Computed properties of NbPtNi2Si4 (Pm)

This crystal was derived from ZrPtNi2Si4 (Pm; itself made from PtSi by substitution) by replacing Zr by Hf, then replacing Hf by Nb.

How was it computed?
VASP relaxed the cell in PBEsol, with PBE PAW potentials (Si, Ni, Nb_sv, Pt), a 500 eV cutoff, Gaussian smearing of 0.1 eV. A copy was also relaxed with the machine-learned potential PET-OMat-S.

Computing times, on virtual CPUs of a shared Intel Xeon server
Method | k-points | One run
PBEsol (VASP) | 7×10×6 | 2.3 min on 2 CPUs
revTPSS (VASP) | 7×10×6 | 11 min on 2 CPUs
PET-OMat-S | n/a | under 1 s on 1 CPU
One run is the wall time to compute the 8-atom cell from scratch, at fixed geometry with those k-points, plus any analysis of its bands, orbitals and charges, which differs between methods.

The properties listed below are for a state with no moment on Ni. The density of states is a broadened average over interpolated bands, and can be 20% or more from the value at the Fermi level itself.

Where are the atoms?
The crystal is monoclinic (Pm). Its primitive cell in POSCAR format:
NbPtNi2Si4
1.0
0 -1.2083 4.9551
-3.4906 0 0
0 -6.4542 -0.003
Si Ni Nb Pt
4 2 1 1
Direct
0.7316 0 0.2806
0.3181 0.5 0.8931
0.2158 0 0.3607
0.8278 0.5 0.5798
0.5263 0.5 0.1629
0.0205 0.5 0.2143
0.9014 0 0.8673
0.4585 0 0.6414

What does the calculation predict?
Property | Method and value
Formation energy (eV/atom) | PBEsol gives −0.464, PET-OMat-S gives −0.375
Volume per atom (Å³) | PBEsol gives 13.96, PET-OMat-S gives 14.40
Bulk modulus (GPa) | PET-OMat-S gives 158
Density of states at E_F (states/eV per atom) | PBEsol gives 0.42

It has no band gap in PBEsol, and the states at the Fermi level are mainly Nb d and Ni d.

What is known of its stability?
At 0 K, PET-OMat-S finds it unstable, with imaginary vibration in a supercell of 64 atoms (down to 43i cm⁻¹).